Tetragonal TaCo3Al2 from first principles

TaCo3Al2 was built from WCo3Al2 (P4/mmm) by replacing W by Ta.

Method
VASP relaxed the cell in r2SCAN, with PBE PAW potentials (Al, Co, Ta_pv), a 450 eV cutoff, Gaussian smearing of 0.1 eV. That geometry also served for the hybrid HSE06 (VASP). A copy was also relaxed with PBEsol (VASP).

Computing times, on virtual CPUs of a shared Intel Xeon server
Method | k-points | One run
r2SCAN (VASP) | 14×14×4 | not given
PBEsol (VASP) | 14×14×4 | not given
MS2 (GPAW) | 14×14×4 | 2.3 min on 6 CPUs
TM (VASP) | 14×14×4 | not given
HSE06 (VASP) | 12×12×4 | not given
RPA@r2SCAN (VASP) | n/a | not given
PBEsol+DMFT (w2dynamics) | 20×20×6 | not given
One run is the wall time to compute the 6-atom cell from scratch, at fixed geometry with those k-points, plus any analysis of its bands, orbitals and charges, which differs between methods. HSE06 (VASP) takes its exact exchange from every second k-point along each axis. The RPA's time for a cell covers about twenty starts of its program, on the primitive cell and several k-meshes, which count as one run. DMFT's k-points and times are for primitive cells, which can have fewer atoms, and one run covers its bands and all the iterations of its loop.

The properties listed below are for a state with no moment on Co. Optical values are for the mean permittivity over polarisations, from direct transitions, broadened by 0.1 eV or more, and lack excitons, local fields and phonons. They have a k-mesh of their own (36×36×10), which can leave them a few per cent off. Free electrons have Gaussian fillings of 0.2 eV here, and an assumed damping of 0.1 eV. In tests on known metals, the reflectance of orange or red light was typically 5 points off, but up to 30 in coloured ones such as copper and gold. In tests on known crystals, the index and extinction at 193 nm were typically 0.1 off, and at times 0.6. HSE06 tends to make a metal's bands too wide and its moments too large, so a GGA is often nearer to measurement. The density of states is a broadened average over interpolated bands, and can be 20% or more from the value at the Fermi level itself.

Properties
Formation energy (eV/atom): r2SCAN gives −0.405, PBEsol gives −0.490
Volume per atom (Å³): r2SCAN gives 12.11, PBEsol gives 12.04
Reflectance at 589 nm (%): r2SCAN gives 50.4, PBEsol gives 54.0
Refractive index at 589 nm: r2SCAN gives 3.13, PBEsol gives 3.14
Extinction coefficient at 193 nm: r2SCAN gives 2.54, PBEsol gives 2.45
Density of states at E_F (states/eV per atom): r2SCAN gives 0.44, HSE06 gives 0.28, PBEsol gives 0.51

It has no band gap in r2SCAN, and the states at the Fermi level are mainly Co d and Ta d. It has none in HSE06 either. The force field EAM has no result, as it relaxes the crystal to another structure. Dynamical mean-field theory (PBEsol+DMFT in w2dynamics; U = 7.3 eV and J = 0.88 eV on Co d) describes the paramagnet at 600 K. Such results depend on U and J. The paramagnet is a Fermi liquid. It has a mass enhancement of 1.3 and no large unscreened d moment.

Stability
At 0 K, the machine-learned potential MACE-MPA-0 finds no imaginary vibration in a supercell of 24 atoms. The RPA's numerical error is about 5 meV per atom in a crystal with a clear gap and 15 in one without, or at times three times that, so it doesn't resolve smaller differences. Its formation energies count from magnetic elements whose own energies can be 0.1 to 0.2 eV per atom off. In RPA@r2SCAN (VASP), at the r2SCAN geometry, this crystal's formation energy from the elements is −0.378 eV/atom.

Structure
data_TaCo3Al2
_symmetry_space_group_name_H-M 'P4/mmm'
_symmetry_Int_Tables_number 123
_cell_length_a 2.785
_cell_length_b 2.785
_cell_length_c 9.367
_cell_angle_alpha 90
_cell_angle_beta 90
_cell_angle_gamma 90
loop_
_atom_site_label
_atom_site_fract_x
_atom_site_fract_y
_atom_site_fract_z
Al1 0 0 0.3452
Co1 0.5 0.5 0.5
Co2 0.5 0.5 0.1923
Ta1 0 0 0